Relaxed structures: Pb3Sn3S4Se2

In Pb3Sn3S4Se2, one Sn atom in 9 (next to 3 S and 3 Se) was replaced by Al, Ga or Au. All runs used one cell of 36 atoms, in which the atoms and the lattice relaxed.

Al substituting for Sn (next to 3 S and 3 Se) in Pb3Sn3S4Se2 (P-1), 1 in 9, relaxed in r2SCAN (doubtful: the cells may differ in a second way, such as a distortion that only some of them made, so their differences needn't come from the stated change):
36
Lattice="1.9022 4.2502 -8.1713 7.3493 2.2973 8.3193 9.0962 -6.3218 0.0501" pbc="T T T"
Pb 7.656 -0.004 -6.838
S 10.395 -0.283 -6.258
Sn 4.136 2.045 -5.513
Se 7.364 2.171 -4.575
Pb 10.068 -2.1 -4.078
Se 13.157 -1.886 -3.368
Se 3.868 0.19 -3.319
Sn 6.706 0.073 -2.66
Sn 6.764 4.23 -2.672
S 9.019 -4.409 -2.153
S 9.881 3.991 -2.028
S 9.618 0.109 -1.644
Pb 3.323 2.258 -1.262
Pb 12.543 0.191 -1.232
S 15.525 0.619 -0.801
S 6.046 2.388 -0.713
S 6.444 -2.316 -0.617
Sn 9.303 2.272 -0.035
Sn 9.2 -1.89 0.126
S 2.948 0.296 0.804
S 11.864 2.351 0.839
S 12.219 -1.751 0.932
Pb 5.75 0.186 1.336
Pb 14.968 -1.948 1.446
S 8.816 -0.192 2.127
S 8.849 4.384 2.457
Sn 11.562 -4.194 2.688
Sn 11.616 0.058 2.828
Se 5.302 2.254 3.285
Se 14.481 0.012 3.992
Pb 8.344 -2.138 4.124
Pb 8.173 2.274 4.188
Se 11.686 -1.811 5.103
Al 14.052 -1.642 6.056
Pb 10.646 0.15 7.006
Sn 16.192 -3.889 8.18

Al substituting for Sn (next to 3 S and 3 Se) in Pb3Sn3S4Se2 (P-1), 1 in 9, relaxed in PBEsol:
36
Lattice="1.9479 4.132 -8.0697 7.1127 2.1062 8.0535 9.0351 -6.201 -0.0443" pbc="T T T"
Pb 7.665 -0.097 -6.794
Sn 4.245 2.081 -5.493
Se 7.203 2.01 -4.693
Pb 10.003 -2.059 -4.076
Se 12.952 -2.057 -3.453
Se 3.902 0.019 -3.4
Sn 6.753 4.186 -2.686
Sn 6.728 0.009 -2.622
S 9.114 -4.129 -2.101
S 9.534 0.016 -1.991
S 9.531 4.116 -2.025
Pb 12.376 0.035 -1.347
Pb 3.354 2.099 -1.301
S 15.399 0.311 -1.092
S 6.257 -2.327 -0.764
S 6.15 2.148 -0.735
Sn 9.006 -6.143 -0.097
Sn 9.041 -2.055 -0.017
Sn 9.072 2.103 -0.019
S 11.839 -2.05 0.688
S 2.806 0.03 0.697
S 11.795 2.093 0.67
Pb 14.754 -1.993 1.246
Pb 5.706 0.062 1.297
S 8.528 -4.162 1.89
S 8.567 0.007 1.945
S 8.589 4.164 1.952
Sn 11.375 -4.11 2.551
Sn 11.376 0.004 2.614
Se 5.177 2.14 3.268
Se 14.151 -0.232 3.657
Pb 8.144 -2.054 4.034
Pb 8.071 2.111 3.992
Se 11.328 -2.053 4.738
Al 13.829 -1.864 5.654
Pb 10.415 0.026 6.741

Ga substituting for Sn (next to 3 S and 3 Se) in Pb3Sn3S4Se2 (P-1), 1 in 9, relaxed in r2SCAN (doubtful: the cells may differ in a second way, such as a distortion that only some of them made, so their differences needn't come from the stated change):
36
Lattice="1.8781 4.2064 -8.2347 7.3154 2.0959 8.3037 9.2566 -6.3942 0.0443" pbc="T T T"
Pb 7.667 -0.061 -6.814
S 10.71 -0.24 -6.211
Sn 4.244 2.05 -5.632
Se 7.278 2.12 -4.747
Pb 10.164 -2.176 -4.135
Se 3.995 -0.1 -3.431
Se 13.242 -2.176 -3.267
Sn 6.768 -0.178 -2.736
Sn 6.719 4.23 -2.646
S 9.8 -0.297 -2.061
S 9.767 3.976 -1.93
S 9.751 -4.187 -1.773
Pb 12.509 -0.1 -1.276
Pb 3.32 2.115 -1.278
S 6.497 -2.339 -0.862
S 15.69 0.156 -0.785
S 6.422 2.302 -0.633
Sn 9.145 -2.168 -0.158
Sn 9.1 -6.164 -0.035
Sn 9.075 2.214 0.008
S 12.215 -2.299 0.81
S 2.988 -0.005 0.852
S 12.153 2.106 0.927
Pb 14.994 -2.156 1.377
Pb 5.787 0.03 1.396
S 8.847 3.987 2.031
S 8.81 0.027 2.38
Sn 11.637 -4.31 2.652
Sn 11.492 0.01 2.774
Se 5.345 2.166 3.41
Se 14.582 -0.071 3.681
Pb 8.221 2.112 4.104
Pb 8.279 -2.089 4.19
Se 11.378 -2.172 4.966
Ga 13.865 -2.13 5.77
Pb 10.618 -0.079 6.99

Ga substituting for Sn (next to 3 S and 3 Se) in Pb3Sn3S4Se2 (P-1), 1 in 9, relaxed in PBEsol:
36
Lattice="1.9175 4.1458 -8.0832 7.1337 2.0815 8.0826 9.0334 -6.2014 -0.0003" pbc="T T T"
Pb 7.626 -0.029 -6.766
Sn 4.26 2.082 -5.483
Se 7.106 2.077 -4.692
Pb 9.972 -2.067 -4.04
Se 12.912 -2.054 -3.385
Se 3.881 0.013 -3.392
Sn 6.715 -0.022 -2.612
Sn 6.721 4.179 -2.627
S 9.43 -4.115 -1.974
S 9.519 0.011 -1.973
S 9.518 4.146 -1.969
Pb 12.371 0.025 -1.303
Pb 3.27 2.075 -1.301
S 15.322 0.094 -0.789
S 6.266 -2.138 -0.749
S 6.247 2.092 -0.714
Sn 9.001 -2.081 -0.016
Sn 9.022 2.084 -0.005
S 11.834 -2.062 0.726
S 2.794 -0.001 0.714
S 11.831 2.097 0.725
Pb 14.775 -2.018 1.265
Pb 5.723 0.02 1.302
S 8.562 -4.133 1.962
S 8.564 0.021 1.984
S 8.579 4.146 1.968
Sn 11.383 -4.115 2.611
Sn 11.373 0 2.619
Se 5.169 2.141 3.407
Se 14.197 -0.042 3.456
Pb 8.072 2.095 4.033
Pb 8.133 -2.055 4.055
Se 11.089 -2.069 4.711
Ga 13.839 -2.046 5.518
Pb 10.465 0.003 6.787
Sn 16.147 -4.094 8.056
